Relaxed structures: Pb2VO2F5

In Pb2VO2F5, one Pb atom in 8 (site 1 of 2) was replaced by Al, Sr or Ag. All runs used one cell of 40 atoms, in which the atoms and the lattice relaxed.

Pb2VO2F5 (P-1), relaxed in HSE06:
{"group": "P-1", "cell": {"a": 5.857, "b": 7.362, "c": 8.259, "alpha": 100.66, "beta": 109.52, "gamma": 109.42}, "sites": [["F", "2i", 0.1358, 0.5949, 0.4064], ["F", "2i", 0.2711, 0.0163, 0.4966], ["F", "2i", 0.2793, 0.1478, 0.857], ["F", "2i", 0.2934, 0.5246, 0.9588], ["F", "2i", 0.4494, 0.4449, 0.7022], ["O", "2i", 0.1028, 0.2406, 0.0961], ["O", "2i", 0.4644, 0.8144, 0.7983], ["Pb", "2i", 0.0048, 0.2402, 0.3875], ["Pb", "2i", 0.3081, 0.787, 0.2431], ["V", "2i", 0.3949, 0.3123, 0.0953]]}

Pb2VO2F5 (P-1), relaxed in PBEsol:
{"group": "P-1", "cell": {"a": 5.809, "b": 7.256, "c": 8.102, "alpha": 99.78, "beta": 109.89, "gamma": 109.66}, "sites": [["F", "2i", 0.1364, 0.5968, 0.4057], ["F", "2i", 0.268, 0.018, 0.4918], ["F", "2i", 0.2708, 0.1496, 0.8495], ["F", "2i", 0.2917, 0.5259, 0.9583], ["F", "2i", 0.4532, 0.4518, 0.6997], ["O", "2i", 0.0863, 0.2333, 0.091], ["O", "2i", 0.4723, 0.8273, 0.8006], ["Pb", "2i", 0.0075, 0.2405, 0.3893], ["Pb", "2i", 0.3062, 0.7945, 0.2365], ["V", "2i", 0.3883, 0.3096, 0.0934]]}

Pb2VO2F5 (P-1), relaxed in r2SCAN:
{"group": "P-1", "cell": {"a": 5.739, "b": 7.319, "c": 8.231, "alpha": 100.53, "beta": 109.46, "gamma": 109.99}, "sites": [["F", "2i", 0.1405, 0.5981, 0.4105], ["F", "2i", 0.2679, 0.0151, 0.4959], ["F", "2i", 0.2713, 0.149, 0.8509], ["F", "2i", 0.2864, 0.5225, 0.9563], ["F", "2i", 0.4519, 0.4489, 0.7029], ["O", "2i", 0.0856, 0.2337, 0.0905], ["O", "2i", 0.4698, 0.8237, 0.8022], ["Pb", "2i", 0.0132, 0.241, 0.3899], ["Pb", "2i", 0.2977, 0.7892, 0.2382], ["V", "2i", 0.3906, 0.3091, 0.0929]]}

Al substituting for Pb (site 1 of 2) in Pb2VO2F5 (P-1), 1 in 8, spin-polarized, relaxed in HSE06:
40
Lattice="-3.5502 -7.0363 -0.4079 2.8771 -2.1338 7.311 -5.1898 4.2412 7.7245" pbc="T T T"
V -2.362 -5.002 0.31
F -1.566 -1.555 0.774
F -2.538 -3.938 1.823
F -5.399 -4.773 2.789
Al -2.269 0.55 3.242
F -0.681 -0.118 3.401
F -2.86 -1.257 3.579
F -1.18 -5.54 4.137
Pb -1.316 -3.272 4.327
F -3.245 0.923 4.672
F -3.887 -5.444 5.14
Pb -2.412 -7.372 5.337
O 0.744 -3.04 5.584
Pb -4.657 -0.848 5.8
O -5.168 -3.361 5.943
F -1.047 -1.072 6.529
O -2.696 -3.684 6.605
F 0.011 -5.388 6.716
V -4.132 -4.42 6.655
O -4.886 2.885 6.724
F -2.304 1.274 7.429
O -0.931 -7.778 7.485
F -3.486 -6.155 7.47
F -5.695 0.483 7.645
O -3.051 -1.174 8.275
V -1.611 -0.424 8.266
F -4.558 -3.991 8.426
O -6.596 -1.916 8.747
Pb -1.097 -3.829 8.82
O -0.453 -1.639 9.117
Pb -3.57 2.462 9.315
F -1.901 0.603 9.895
Pb -4.663 -1.802 10.229
F -4.817 0.698 10.471
F -6.068 -3.975 10.922
F -2.797 -3.617 10.963
Pb -4.111 -5.674 11.503
F -3.237 -1.003 12.547
F -4.166 -3.358 13.565
V -3.477 0.099 14.063

Al substituting for Pb (site 1 of 2) in Pb2VO2F5 (P-1), 1 in 8, spin-polarized, relaxed in PBEsol:
40
Lattice="-3.4374 -6.9131 -0.3399 2.839 -2.187 7.1875 -5.1397 4.1594 7.5467" pbc="T T T"
V -2.276 -4.946 0.334
F -1.506 -1.514 0.856
F -2.466 -3.901 1.857
Al -2.191 0.554 3.136
F -0.586 -0.117 3.252
F -2.776 -1.223 3.541
F -1.132 -5.487 4.112
Pb -1.3 -3.214 4.352
F -3.174 0.961 4.574
F -3.835 -5.385 5.045
Pb -2.276 -7.322 5.271
O 0.758 -2.987 5.537
Pb -4.487 -0.827 5.73
O -5.064 -3.266 5.888
F -1.12 -1.122 6.319
F 0.019 -5.357 6.64
V -4.057 -4.402 6.576
O -2.557 -3.705 6.555
O -4.746 2.839 6.637
F -2.296 1.212 7.254
O -0.917 -7.768 7.377
F -3.394 -6.152 7.383
F -5.61 0.439 7.538
O -3.093 -1.205 8.056
V -1.599 -0.506 8.081
F -4.443 -3.992 8.368
O -6.469 -1.973 8.594
Pb -1.125 -3.989 8.689
O -0.479 -1.708 8.906
Pb -3.605 2.415 9.103
F -1.906 0.479 9.708
F -2.388 -6.822 9.904
Pb -4.525 -1.809 10.084
F -4.747 0.64 10.288
F -2.696 -3.631 10.737
F -5.956 -3.964 10.821
Pb -4.042 -5.626 11.362
F -3.182 -1.056 12.303
F -4.098 -3.401 13.278
V -3.421 0.021 13.839

Al substituting for Pb (site 1 of 2) in Pb2VO2F5 (P-1), 1 in 8, spin-polarized, relaxed in r2SCAN:
40
Lattice="-3.3493 -6.9167 -0.2949 2.8189 -2.2641 7.2479 -5.1359 4.1742 7.5828" pbc="T T T"
V -2.196 -4.968 0.38
F -1.449 -1.537 0.88
F -2.369 -3.907 1.901
Al -2.154 0.59 3.127
F -0.541 -0.055 3.232
F -2.697 -1.186 3.547
F -1.099 -5.529 4.178
Pb -1.342 -3.268 4.374
F -3.149 0.991 4.555
F -3.812 -5.442 5.137
Pb -2.211 -7.35 5.364
O 0.725 -3.085 5.624
Pb -4.379 -0.794 5.814
O -4.993 -3.286 5.976
F -1.144 -1.17 6.341
O -2.518 -3.781 6.63
F 0.058 -5.468 6.73
V -4.024 -4.438 6.662
O -4.752 2.893 6.655
F -2.338 1.174 7.303
O -0.849 -7.872 7.51
F -3.334 -6.211 7.475
F -5.523 0.474 7.596
O -3.094 -1.263 8.117
V -1.596 -0.559 8.143
F -4.391 -4.052 8.46
O -6.37 -1.967 8.667
Pb -1.107 -4.046 8.804
O -0.453 -1.777 8.964
Pb -3.669 2.401 9.169
F -1.926 0.415 9.787
F -2.297 -6.867 10.007
Pb -4.451 -1.832 10.189
F -4.73 0.62 10.414
F -5.912 -4 10.919
F -2.629 -3.69 10.853
Pb -3.991 -5.671 11.451
F -3.161 -1.117 12.425
F -4.035 -3.472 13.415
V -3.426 -0.03 13.94

Sr substituting for Pb (site 1 of 2) in Pb2VO2F5 (P-1), 1 in 8, relaxed in HSE06:
40
Lattice="-3.3193 -6.9638 -0.1254 3.1006 -2.6077 7.2865 -5.3568 4.1608 7.3009" pbc="T T T"
V -2.064 -5.036 0.628
F -1.637 -1.387 1.057
F -2.31 -3.904 2.137
Sr -1.626 0.527 2.853
F 0.15 -1.092 3.546
F -2.943 -1.5 3.634
F -0.927 -5.705 4.259
F -3.513 1.155 4.326
Pb -1.127 -3.322 4.425
F -3.805 -5.772 4.954
Pb -1.897 -7.508 5.378
Pb -4.478 -0.614 5.483
O -4.894 -3.48 5.716
O 0.973 -3.373 5.819
F -1.163 -1.286 6.185
V -4.049 -4.644 6.473
O -2.511 -4.14 6.474
O -5.085 2.805 6.59
F 0.284 -5.827 6.965
F -2.308 1.054 6.966
F -3.315 -6.475 7.444
F -5.844 0.455 7.558
O -3.089 -1.304 7.947
V -1.543 -0.806 7.948
O -0.478 -8.201 7.968
F -4.433 -4.145 8.231
O -6.516 -2.009 8.672
O -0.705 -1.96 8.704
Pb -1.109 -4.8 9.008
Pb -3.653 2.073 9.032
F -1.8 0.34 9.449
Pb -4.433 -2.091 10.039
F -2.069 -6.602 10.134
F -4.629 0.312 10.231
F -2.606 -3.9 10.82
F -5.774 -4.221 10.862
Pb -3.89 -6.048 11.603
F -3.244 -1.479 12.38
F -3.949 -3.954 13.46
V -3.502 -0.351 13.883

Sr substituting for Pb (site 1 of 2) in Pb2VO2F5 (P-1), 1 in 8, relaxed in PBEsol:
40
Lattice="-3.2821 -6.8616 -0.1578 3.0598 -2.5302 7.1517 -5.3244 4.1482 7.2216" pbc="T T T"
V -2.069 -4.972 0.571
F -1.598 -1.388 1.076
F -2.308 -3.881 2.09
Sr -1.619 0.546 2.826
F 0.142 -1.06 3.471
F -2.915 -1.475 3.6
F -0.923 -5.609 4.161
Pb -1.125 -3.234 4.323
F -3.481 1.151 4.273
F -3.756 -5.606 4.843
Pb -1.869 -7.422 5.316
Pb -4.433 -0.629 5.441
O -4.855 -3.319 5.636
O 0.968 -3.212 5.712
F -1.18 -1.194 6.037
V -3.993 -4.522 6.372
O -2.434 -3.998 6.399
O -4.987 2.829 6.547
F 0.26 -5.686 6.8
F -2.305 1.083 6.869
F -3.27 -6.336 7.31
F -5.8 0.477 7.458
O -0.555 -8.055 7.734
O -3.129 -1.277 7.782
V -1.566 -0.754 7.812
F -4.377 -4.061 8.142
O -6.496 -2.008 8.521
O -0.708 -1.945 8.547
Pb -1.13 -4.622 8.795
Pb -3.651 2.164 8.881
F -1.819 0.344 9.326
F -2.064 -6.438 9.936
Pb -4.41 -2.008 9.897
F -4.61 0.381 10.076
F -2.614 -3.759 10.606
F -5.715 -4.11 10.712
Pb -3.88 -5.883 11.395
F -3.226 -1.338 12.162
F -3.958 -3.792 13.178
V -3.474 -0.252 13.678

Sr substituting for Pb (site 1 of 2) in Pb2VO2F5 (P-1), 1 in 8, relaxed in r2SCAN:
40
Lattice="-3.2156 -6.8816 -0.0988 3.0287 -2.6159 7.2397 -5.326 4.1491 7.2849" pbc="T T T"
V -2.012 -4.999 0.621
F -1.582 -1.398 1.102
F -2.266 -3.888 2.134
Sr -1.596 0.535 2.858
F 0.143 -1.104 3.533
F -2.902 -1.481 3.641
F -0.897 -5.659 4.222
F -3.493 1.148 4.297
Pb -1.13 -3.275 4.389
F -3.708 -5.671 4.962
Pb -1.787 -7.455 5.423
Pb -4.382 -0.621 5.51
O -4.825 -3.379 5.748
O 0.947 -3.306 5.816
F -1.178 -1.24 6.117
V -3.963 -4.569 6.487
O -2.41 -4.048 6.502
O -4.988 2.823 6.618
F 0.252 -5.795 6.91
F -2.322 1.034 6.927
F -3.212 -6.387 7.453
F -5.769 0.471 7.565
O -0.524 -8.164 7.89
O -3.116 -1.323 7.879
V -1.556 -0.808 7.898
F -4.336 -4.115 8.264
O -6.439 -2.021 8.636
O -0.705 -1.991 8.637
Pb -1.156 -4.743 8.938
Pb -3.685 2.099 8.977
F -1.822 0.309 9.408
Pb -4.361 -2.063 10.04
F -2.036 -6.539 10.129
F -4.589 0.337 10.227
F -5.671 -4.15 10.849
F -2.608 -3.871 10.781
Pb -3.878 -5.986 11.571
F -3.242 -1.441 12.337
F -3.953 -3.898 13.371
V -3.502 -0.336 13.848

Ag substituting for Pb (site 1 of 2) in Pb2VO2F5 (P-1), 1 in 8, spin-polarized, relaxed in HSE06:
40
Lattice="-3.4163 -6.9894 -0.3021 3.0641 -2.3705 7.2614 -5.2312 4.2247 7.409" pbc="T T T"
V -2.295 -5.135 0.542
O -3.809 -5.752 0.82
F -1.638 -1.626 0.971
F -2.418 -3.974 2.026
Ag -1.637 0.882 2.716
F 0.024 -0.815 3.501
F -3.056 -1.678 3.659
F -0.983 -5.558 4.116
F -3.084 1.01 4.222
Pb -1.114 -3.159 4.285
F -3.754 -5.488 4.895
Pb -2.108 -7.337 5.134
Pb -4.306 -0.699 5.411
O -4.966 -3.291 5.715
O 0.922 -3.306 5.747
F -1.116 -1.022 6.199
V -4.01 -4.432 6.418
O -2.528 -3.801 6.408
O -4.965 2.671 6.617
F 0.038 -5.735 6.888
F -2.221 1.236 7.091
F -3.297 -6.216 7.29
F -5.922 0.312 7.48
O -2.947 -1.181 8.001
V -1.456 -0.559 7.979
F -4.397 -3.991 8.192
O -6.522 -1.983 8.626
O -0.505 -1.679 8.692
Pb -1.034 -4.464 8.845
Pb -3.545 2.35 9.075
F -1.713 0.521 9.512
F -2.12 -6.217 9.979
Pb -4.391 -1.905 10.065
F -4.553 0.536 10.186
F -5.768 -4.039 10.748
F -2.699 -3.655 10.885
Pb -3.883 -5.798 11.472
F -3.213 -1.323 12.339
F -4.322 -3.799 13.47
V -3.42 -0.235 13.888

Ag substituting for Pb (site 1 of 2) in Pb2VO2F5 (P-1), 1 in 8, spin-polarized, relaxed in PBEsol:
40
Lattice="-3.3514 -6.886 -0.2912 3.0092 -2.3433 7.1395 -5.193 4.1845 7.3109" pbc="T T T"
V -2.257 -5.045 0.51
F -1.562 -1.587 1.008
F -2.377 -3.921 2.003
Ag -1.662 0.817 2.64
F 0.02 -0.829 3.431
F -2.992 -1.611 3.625
F -0.978 -5.491 4.057
Pb -1.123 -3.095 4.235
F -3.109 1.036 4.189
F -3.715 -5.403 4.822
Pb -2.035 -7.29 5.105
Pb -4.283 -0.664 5.396
O -4.91 -3.185 5.663
O 0.924 -3.152 5.668
F -1.131 -1.01 6.065
V -3.951 -4.371 6.34
O -2.437 -3.742 6.353
O -4.847 2.69 6.558
F 0.068 -5.609 6.748
F -2.234 1.206 6.98
F -3.243 -6.158 7.213
F -5.803 0.333 7.39
O -2.993 -1.202 7.831
V -1.48 -0.562 7.849
O -0.79 -8.007 7.863
F -4.33 -3.965 8.127
O -6.453 -1.989 8.495
O -0.531 -1.736 8.563
Pb -1.077 -4.357 8.717
Pb -3.591 2.37 8.924
F -1.743 0.47 9.389
F -2.074 -6.127 9.849
Pb -4.377 -1.875 9.902
F -4.532 0.539 10.047
F -5.704 -3.977 10.624
F -2.667 -3.572 10.667
Pb -3.862 -5.721 11.303
F -3.193 -1.24 12.141
F -4.272 -3.686 13.198
V -3.395 -0.176 13.696

Ag substituting for Pb (site 1 of 2) in Pb2VO2F5 (P-1), 1 in 8, spin-polarized, relaxed in r2SCAN:
40
Lattice="-3.2866 -6.8925 -0.2378 3.0032 -2.4288 7.1991 -5.2082 4.1871 7.3334" pbc="T T T"
V -2.178 -5.064 0.564
F -1.573 -1.571 1.047
F -2.339 -3.93 2.054
Ag -1.618 0.795 2.684
F 0.028 -0.835 3.454
F -2.979 -1.597 3.64
F -0.935 -5.532 4.114
F -3.112 1.029 4.199
Pb -1.13 -3.134 4.268
F -3.678 -5.466 4.88
Pb -1.959 -7.316 5.191
Pb -4.239 -0.659 5.444
O -4.881 -3.24 5.716
O 0.901 -3.247 5.754
F -1.14 -1.058 6.098
V -3.93 -4.415 6.397
O -2.418 -3.795 6.396
O -4.88 2.724 6.605
F 0.091 -5.718 6.836
F -2.25 1.16 6.994
F -3.189 -6.201 7.297
F -5.781 0.363 7.484
O -2.983 -1.246 7.889
V -1.469 -0.621 7.893
O -0.711 -8.121 7.981
F -4.291 -4.004 8.192
O -6.391 -1.988 8.575
O -0.526 -1.779 8.606
Pb -1.092 -4.46 8.808
Pb -3.612 2.314 8.968
F -1.741 0.436 9.423
F -2.05 -6.241 9.96
Pb -4.312 -1.919 10.008
F -4.496 0.506 10.157
F -5.665 -4.011 10.716
F -2.649 -3.683 10.787
Pb -3.85 -5.811 11.412
F -3.184 -1.324 12.262
F -4.197 -3.777 13.332
V -3.422 -0.243 13.81
